Relaxed structures: SrAuZnSi2

In SrAuZnSi2, a fraction x of the Au atoms was replaced by Pt. Every composition used one cell of 10 atoms with 2 of these sites, and the atoms and the lattice relaxed.

SrAuZnSi2 (F222), relaxed in r2SCAN (our DFT code):
{"group": "F222", "cell": {"a": 6.099, "b": 6.1, "c": 10.357}, "sites": [["Au", "4c", 0.25, 0.25, 0.25], ["Si", "8g", 0, 0, 0.3849], ["Sr", "4a", 0, 0, 0], ["Zn", "4d", 0.25, 0.25, 0.75]]}

SrAuZnSi2 (F222), relaxed in PBEsol (our DFT code):
{"group": "F222", "cell": {"a": 6.035, "b": 6.04, "c": 10.301}, "sites": [["Au", "4c", 0.25, 0.25, 0.25], ["Si", "8g", 0, 0, 0.3846], ["Sr", "4a", 0, 0, 0], ["Zn", "4d", 0.25, 0.25, 0.75]]}

SrAuZnSi2 (started in F222), relaxed in OFR2 (VASP):
{"group": "I-4m2", "cell": {"a": 4.286, "c": 10.308}, "sites": [["Au", "2d", 0, 0.5, 0.75], ["Si", "4e", 0, 0, 0.3845], ["Sr", "2a", 0, 0, 0], ["Zn", "2c", 0, 0.5, 0.25]]}

SrAuZnSi2 (F222), relaxed in r2SCAN+rVV10+SOC (our DFT code):
{"group": "F222", "cell": {"a": 6.058, "b": 6.066, "c": 10.315}, "sites": [["Au", "4c", 0.25, 0.25, 0.25], ["Si", "8g", 0, 0, 0.3846], ["Sr", "4a", 0, 0, 0], ["Zn", "4d", 0.25, 0.25, 0.75]]}

SrAuZnSi2 (F222), relaxed in HSE06 (our DFT code):
{"group": "F222", "cell": {"a": 6.096, "b": 6.097, "c": 10.423}, "sites": [["Au", "4c", 0.25, 0.25, 0.25], ["Si", "8g", 0, 0, 0.3861], ["Sr", "4a", 0, 0, 0], ["Zn", "4d", 0.25, 0.25, 0.75]]}

SrAuZnSi2 (started in F222), relaxed in vdW-DF (SIESTA):
{"group": "I-4m2", "cell": {"a": 4.436, "c": 10.617}, "sites": [["Au", "2d", 0, 0.5, 0.75], ["Si", "4e", 0, 0, 0.3865], ["Sr", "2a", 0, 0, 0], ["Zn", "2c", 0, 0.5, 0.25]]}

Sr2PtAuZn2Si4 (C222), relaxed in PBEsol (our DFT code):
{"group": "C222", "cell": {"a": 5.961, "b": 10.304, "c": 5.97}, "sites": [["Au", "2a", 0, 0, 0], ["Pt", "2c", 0, 0.5, 0.5], ["Si", "8l", 0.2428, 0.3667, 0.259], ["Sr", "4k", 0.25, 0.25, 0.7539], ["Zn", "2b", 0, 0.5, 0], ["Zn", "2d", 0, 0, 0.5]]}

Sr2PtAuZn2Si4 (C222), relaxed in OFR2 (VASP):
{"group": "C222", "cell": {"a": 5.986, "b": 10.312, "c": 5.991}, "sites": [["Au", "2a", 0, 0, 0], ["Pt", "2c", 0, 0.5, 0.5], ["Si", "8l", 0.2428, 0.367, 0.2591], ["Sr", "4k", 0.25, 0.25, 0.754], ["Zn", "2b", 0, 0.5, 0], ["Zn", "2d", 0, 0, 0.5]]}

Sr2PtAuZn2Si4 (C222), relaxed in r2SCAN+rVV10+SOC (our DFT code):
{"group": "C222", "cell": {"a": 5.988, "b": 10.316, "c": 5.995}, "sites": [["Au", "2a", 0, 0, 0], ["Pt", "2c", 0, 0.5, 0.5], ["Si", "8l", 0.2428, 0.367, 0.2592], ["Sr", "4k", 0.25, 0.25, 0.7543], ["Zn", "2b", 0, 0.5, 0], ["Zn", "2d", 0, 0, 0.5]]}

Sr2PtAuZn2Si4 (C222), relaxed in HSE06 (our DFT code):
{"group": "C222", "cell": {"a": 6.019, "b": 10.4, "c": 6.021}, "sites": [["Au", "2a", 0, 0, 0], ["Pt", "2c", 0, 0.5, 0.5], ["Si", "8l", 0.2418, 0.3656, 0.2611], ["Sr", "4k", 0.25, 0.25, 0.7548], ["Zn", "2b", 0, 0.5, 0], ["Zn", "2d", 0, 0, 0.5]]}

Sr2PtAuZn2Si4 (C222), relaxed in vdW-DF (SIESTA):
{"group": "C222", "cell": {"a": 6.207, "b": 10.558, "c": 6.199}, "sites": [["Au", "2a", 0, 0, 0], ["Pt", "2c", 0, 0.5, 0.5], ["Si", "8l", 0.2412, 0.3656, 0.2612], ["Sr", "4k", 0.25, 0.25, 0.7544], ["Zn", "2b", 0, 0.5, 0], ["Zn", "2d", 0, 0, 0.5]]}

SrPtZnSi2 (F222), relaxed in r2SCAN (our DFT code):
{"group": "F222", "cell": {"a": 5.957, "b": 5.983, "c": 10.285}, "sites": [["Pt", "4c", 0.25, 0.25, 0.25], ["Si", "8g", 0, 0, 0.3807], ["Sr", "4a", 0, 0, 0], ["Zn", "4d", 0.25, 0.25, 0.75]]}

SrPtZnSi2 (F222), relaxed in PBEsol (our DFT code):
{"group": "F222", "cell": {"a": 5.902, "b": 5.93, "c": 10.243}, "sites": [["Pt", "4c", 0.25, 0.25, 0.25], ["Si", "8g", 0, 0, 0.3812], ["Sr", "4a", 0, 0, 0], ["Zn", "4d", 0.25, 0.25, 0.75]]}

SrPtZnSi2 (F222), relaxed in HSE06 (our DFT code):
{"group": "F222", "cell": {"a": 5.95, "b": 5.981, "c": 10.314}, "sites": [["Pt", "4c", 0.25, 0.25, 0.25], ["Si", "8g", 0, 0, 0.3819], ["Sr", "4a", 0, 0, 0], ["Zn", "4d", 0.25, 0.25, 0.75]]}

SrPtZnSi2 (F222), relaxed in vdW-DF (SIESTA):
{"group": "F222", "cell": {"a": 6.132, "b": 6.138, "c": 10.488}, "sites": [["Pt", "4c", 0.25, 0.25, 0.25], ["Si", "8g", 0, 0, 0.3821], ["Sr", "4a", 0, 0, 0], ["Zn", "4d", 0.25, 0.25, 0.75]]}
